Computed properties of Ba2Al4Si3Ge (P-4m2)

The starting structure is a calculated one from the Alexandria database (agm004508299).

How was it computed?
The geometry is from r2SCAN (our DFT code, 500 eV cutoff) under symmetry constraints. Values from the hybrid HSE06 (our DFT code) and PBEsol (our DFT code) follow a separate relaxation.

Computing times, on virtual CPUs of a shared AMD EPYC server
Method | k-points | One run
r2SCAN (our DFT code) | 7×7×3 | 35 s on 1 CPU
PBEsol (our DFT code) | 7×7×3 | 21 s on 1 CPU
revTPSS (VASP) | 7×7×3 | not given
HSE06 (our DFT code) | 7×7×3 | 48 s on 4 CPUs
HISS+SOC (our DFT code) | 7×7×3 | 3 min on 12 CPUs
One run is the wall time to compute the 10-atom cell from scratch, at fixed geometry with those k-points, plus any analysis of its bands, orbitals and charges, which differs between methods.

The resistivity is only the part that phonons cause in a perfect, ordered crystal, by the Boltzmann equation with harmonic phonons and no thermal expansion. In tests, half of 74 compounds measured 1.1 to 2 times r2SCAN's value, or 1.2 to 2.1 times PBEsol's, in part from their defects. A quarter measured more, carbides often several times as much, and a few about a third less than was computed. The mean over directions is the inverse of the mean conductivity, and is near a polycrystal's value. HSE06 tends to make a metal's bands too wide and its moments too large, so a GGA is often nearer to measurement.

What does the calculation predict?
Method | Formation energy (eV/atom) | Volume per atom (Å³) | Resistivity from phonons at 300 K (mean over directions), in μΩ cm | Bulk modulus (GPa)
r2SCAN | −0.293 | 22.24 | 21.7 | n/a
HSE06 | −0.282 | 22.07 | n/a | 62
PBEsol | −0.315 | 21.58 | 20.9 | 63

It has no band gap in r2SCAN. It has none in HSE06 or HISS+SOC either.

What is known of its stability?
At 0 K, r2SCAN finds no imaginary vibration in a supercell of 180 atoms.

Where are the atoms?
The crystal is tetragonal (P-4m2). Its primitive cell in extended XYZ format, in Å:
10
Lattice="4.7177 0 0 0 4.7177 0 0 0 9.9942" pbc="T T T"
Al 0 0 0
Al 2.359 2.359 0
Al 0 2.359 6.161
Al 2.359 0 3.833
Si 0 0 4.997
Si 0 2.359 8.79
Si 2.359 0 1.205
Ge 2.359 2.359 4.997
Ba 0 2.359 2.565
Ba 2.359 0 7.429